Relaxed structures: In2GaAs2Sb

A uniaxial stress strained In2GaAs2Sb along [0001]. Positive strain is tensile. Indices refer to the conventional cell of the ordered crystal (P3m1). The atoms and the rest of the lattice relaxed, so that the only stress is the imposed one.

In2GaAs2Sb (P3m1), relaxed in r2SCAN (our DFT code):
{"group": "P3m1", "cell": {"a": 4.323, "c": 10.655}, "sites": [["As", "1b", "1/3", "2/3", 0.3515], ["As", "1c", "2/3", "1/3", 0.6483], ["Ga", "1b", "1/3", "2/3", 0.5823], ["In", "1a", 0, 0, 0.2685], ["In", "1c", "2/3", "1/3", 0.8957], ["Sb", "1a", 0, 0, 0.0038]]}

In2GaAs2Sb (P3m1), relaxed in r2SCAN+SOC (our DFT code):
{"group": "P3m1", "cell": {"a": 4.322, "c": 10.654}, "sites": [["As", "1b", "1/3", "2/3", 0.3514], ["As", "1c", "2/3", "1/3", 0.6483], ["Ga", "1b", "1/3", "2/3", 0.5824], ["In", "1a", 0, 0, 0.2685], ["In", "1c", "2/3", "1/3", 0.8957], ["Sb", "1a", 0, 0, 0.0038]]}

In2GaAs2Sb (P3m1), relaxed in TM (VASP):
{"group": "P3m1", "cell": {"a": 4.292, "c": 10.616}, "sites": [["As", "1b", "1/3", "2/3", 0.3519], ["As", "1c", "2/3", "1/3", 0.6474], ["Ga", "1b", "1/3", "2/3", 0.5823], ["In", "1a", 0, 0, 0.2685], ["In", "1c", "2/3", "1/3", 0.8949], ["Sb", "1a", 0, 0, 0.005]]}

In2GaAs2Sb (P3m1), -1.6% uniaxial strain along [0001], relaxed in r2SCAN (our DFT code):
{"group": "P3m1", "cell": {"a": 4.34, "c": 10.484}, "sites": [["As", "1b", "1/3", "2/3", 0.3503], ["As", "1c", "2/3", "1/3", 0.6471], ["Ga", "1b", "1/3", "2/3", 0.5833], ["In", "1a", 0, 0, 0.2696], ["In", "1c", "2/3", "1/3", 0.8968], ["Sb", "1a", 0, 0, 0.0029]]}

In2GaAs2Sb (P3m1), -1.6% uniaxial strain along [0001], relaxed in PBEsol (our DFT code):
{"group": "P3m1", "cell": {"a": 4.324, "c": 10.442}, "sites": [["As", "1b", "1/3", "2/3", 0.3502], ["As", "1c", "2/3", "1/3", 0.6466], ["Ga", "1b", "1/3", "2/3", 0.584], ["In", "1a", 0, 0, 0.2696], ["In", "1c", "2/3", "1/3", 0.8965], ["Sb", "1a", 0, 0, 0.003]]}

In2GaAs2Sb (P3m1), -1.6% uniaxial strain along [0001], relaxed in r2SCAN+SOC (our DFT code):
{"group": "P3m1", "cell": {"a": 4.339, "c": 10.484}, "sites": [["As", "1b", "1/3", "2/3", 0.3503], ["As", "1c", "2/3", "1/3", 0.6471], ["Ga", "1b", "1/3", "2/3", 0.5833], ["In", "1a", 0, 0, 0.2696], ["In", "1c", "2/3", "1/3", 0.8967], ["Sb", "1a", 0, 0, 0.0029]]}

In2GaAs2Sb (P3m1), -1.6% uniaxial strain along [0001], relaxed in TM (VASP):
{"group": "P3m1", "cell": {"a": 4.313, "c": 10.441}, "sites": [["As", "1b", "1/3", "2/3", 0.351], ["As", "1c", "2/3", "1/3", 0.6455], ["Ga", "1b", "1/3", "2/3", 0.5848], ["In", "1a", 0, 0, 0.27], ["In", "1c", "2/3", "1/3", 0.8953], ["Sb", "1a", 0, 0, 0.0033]]}

In2GaAs2Sb (P3m1), -0.8% uniaxial strain along [0001], relaxed in r2SCAN (our DFT code):
{"group": "P3m1", "cell": {"a": 4.332, "c": 10.569}, "sites": [["As", "1b", "1/3", "2/3", 0.3509], ["As", "1c", "2/3", "1/3", 0.6477], ["Ga", "1b", "1/3", "2/3", 0.5828], ["In", "1a", 0, 0, 0.269], ["In", "1c", "2/3", "1/3", 0.8962], ["Sb", "1a", 0, 0, 0.0033]]}

In2GaAs2Sb (P3m1), -0.8% uniaxial strain along [0001], relaxed in PBEsol (our DFT code):
{"group": "P3m1", "cell": {"a": 4.315, "c": 10.526}, "sites": [["As", "1b", "1/3", "2/3", 0.3508], ["As", "1c", "2/3", "1/3", 0.6473], ["Ga", "1b", "1/3", "2/3", 0.5835], ["In", "1a", 0, 0, 0.269], ["In", "1c", "2/3", "1/3", 0.896], ["Sb", "1a", 0, 0, 0.0035]]}

In2GaAs2Sb (P3m1), -0.8% uniaxial strain along [0001], relaxed in r2SCAN+SOC (our DFT code):
{"group": "P3m1", "cell": {"a": 4.33, "c": 10.569}, "sites": [["As", "1b", "1/3", "2/3", 0.3509], ["As", "1c", "2/3", "1/3", 0.6477], ["Ga", "1b", "1/3", "2/3", 0.5828], ["In", "1a", 0, 0, 0.269], ["In", "1c", "2/3", "1/3", 0.8962], ["Sb", "1a", 0, 0, 0.0034]]}

In2GaAs2Sb (P3m1), -0.8% uniaxial strain along [0001], relaxed in TM (VASP):
{"group": "P3m1", "cell": {"a": 4.306, "c": 10.526}, "sites": [["As", "1b", "1/3", "2/3", 0.3517], ["As", "1c", "2/3", "1/3", 0.6463], ["Ga", "1b", "1/3", "2/3", 0.5844], ["In", "1a", 0, 0, 0.2692], ["In", "1c", "2/3", "1/3", 0.8947], ["Sb", "1a", 0, 0, 0.0037]]}

In2GaAs2Sb (P3m1), +0.8% uniaxial strain along [0001], relaxed in r2SCAN (our DFT code):
{"group": "P3m1", "cell": {"a": 4.315, "c": 10.739}, "sites": [["As", "1b", "1/3", "2/3", 0.352], ["As", "1c", "2/3", "1/3", 0.6488], ["Ga", "1b", "1/3", "2/3", 0.5819], ["In", "1a", 0, 0, 0.2679], ["In", "1c", "2/3", "1/3", 0.8952], ["Sb", "1a", 0, 0, 0.0042]]}

In2GaAs2Sb (P3m1), +0.8% uniaxial strain along [0001], relaxed in PBEsol (our DFT code):
{"group": "P3m1", "cell": {"a": 4.298, "c": 10.696}, "sites": [["As", "1b", "1/3", "2/3", 0.3518], ["As", "1c", "2/3", "1/3", 0.6486], ["Ga", "1b", "1/3", "2/3", 0.5824], ["In", "1a", 0, 0, 0.2678], ["In", "1c", "2/3", "1/3", 0.895], ["Sb", "1a", 0, 0, 0.0043]]}

In2GaAs2Sb (P3m1), +0.8% uniaxial strain along [0001], relaxed in r2SCAN+SOC (our DFT code):
{"group": "P3m1", "cell": {"a": 4.314, "c": 10.74}, "sites": [["As", "1b", "1/3", "2/3", 0.3519], ["As", "1c", "2/3", "1/3", 0.6488], ["Ga", "1b", "1/3", "2/3", 0.5819], ["In", "1a", 0, 0, 0.268], ["In", "1c", "2/3", "1/3", 0.8952], ["Sb", "1a", 0, 0, 0.0042]]}

In2GaAs2Sb (P3m1), +1.6% uniaxial strain along [0001], relaxed in r2SCAN (our DFT code):
{"group": "P3m1", "cell": {"a": 4.308, "c": 10.825}, "sites": [["As", "1b", "1/3", "2/3", 0.3524], ["As", "1c", "2/3", "1/3", 0.6493], ["Ga", "1b", "1/3", "2/3", 0.5815], ["In", "1a", 0, 0, 0.2675], ["In", "1c", "2/3", "1/3", 0.8948], ["Sb", "1a", 0, 0, 0.0045]]}

In2GaAs2Sb (P3m1), +1.6% uniaxial strain along [0001], relaxed in PBEsol (our DFT code):
{"group": "P3m1", "cell": {"a": 4.29, "c": 10.781}, "sites": [["As", "1b", "1/3", "2/3", 0.3523], ["As", "1c", "2/3", "1/3", 0.6491], ["Ga", "1b", "1/3", "2/3", 0.582], ["In", "1a", 0, 0, 0.2673], ["In", "1c", "2/3", "1/3", 0.8946], ["Sb", "1a", 0, 0, 0.0047]]}

In2GaAs2Sb (P3m1), +1.6% uniaxial strain along [0001], relaxed in r2SCAN+SOC (our DFT code):
{"group": "P3m1", "cell": {"a": 4.306, "c": 10.825}, "sites": [["As", "1b", "1/3", "2/3", 0.3524], ["As", "1c", "2/3", "1/3", 0.6493], ["Ga", "1b", "1/3", "2/3", 0.5815], ["In", "1a", 0, 0, 0.2675], ["In", "1c", "2/3", "1/3", 0.8947], ["Sb", "1a", 0, 0, 0.0045]]}

In2GaAs2Sb (P3m1), +1.6% uniaxial strain along [0001], relaxed in TM (VASP):
{"group": "P3m1", "cell": {"a": 4.275, "c": 10.781}, "sites": [["As", "1b", "1/3", "2/3", 0.3532], ["As", "1c", "2/3", "1/3", 0.6486], ["Ga", "1b", "1/3", "2/3", 0.5822], ["In", "1a", 0, 0, 0.2671], ["In", "1c", "2/3", "1/3", 0.8936], ["Sb", "1a", 0, 0, 0.0053]]}

In2GaAs2Sb (P3m1), +1.6% uniaxial strain along [0001], other dimensions held, relaxed in r2SCAN (our DFT code):
{"group": "P3m1", "cell": {"a": 4.324, "c": 10.825}, "sites": [["As", "1b", "1/3", "2/3", 0.3522], ["As", "1c", "2/3", "1/3", 0.6493], ["Ga", "1b", "1/3", "2/3", 0.5815], ["In", "1a", 0, 0, 0.2676], ["In", "1c", "2/3", "1/3", 0.8951], ["Sb", "1a", 0, 0, 0.0042]]}

In2GaAs2Sb (P3m1), +1.6% uniaxial strain along [0001], other dimensions held, relaxed in PBEsol (our DFT code):
{"group": "P3m1", "cell": {"a": 4.306, "c": 10.781}, "sites": [["As", "1b", "1/3", "2/3", 0.352], ["As", "1c", "2/3", "1/3", 0.6491], ["Ga", "1b", "1/3", "2/3", 0.5821], ["In", "1a", 0, 0, 0.2675], ["In", "1c", "2/3", "1/3", 0.8949], ["Sb", "1a", 0, 0, 0.0044]]}

In2GaAs2Sb (P3m1), +1.6% uniaxial strain along [0001], other dimensions held, relaxed in r2SCAN+SOC (our DFT code):
{"group": "P3m1", "cell": {"a": 4.322, "c": 10.825}, "sites": [["As", "1b", "1/3", "2/3", 0.3522], ["As", "1c", "2/3", "1/3", 0.6493], ["Ga", "1b", "1/3", "2/3", 0.5815], ["In", "1a", 0, 0, 0.2677], ["In", "1c", "2/3", "1/3", 0.895], ["Sb", "1a", 0, 0, 0.0043]]}
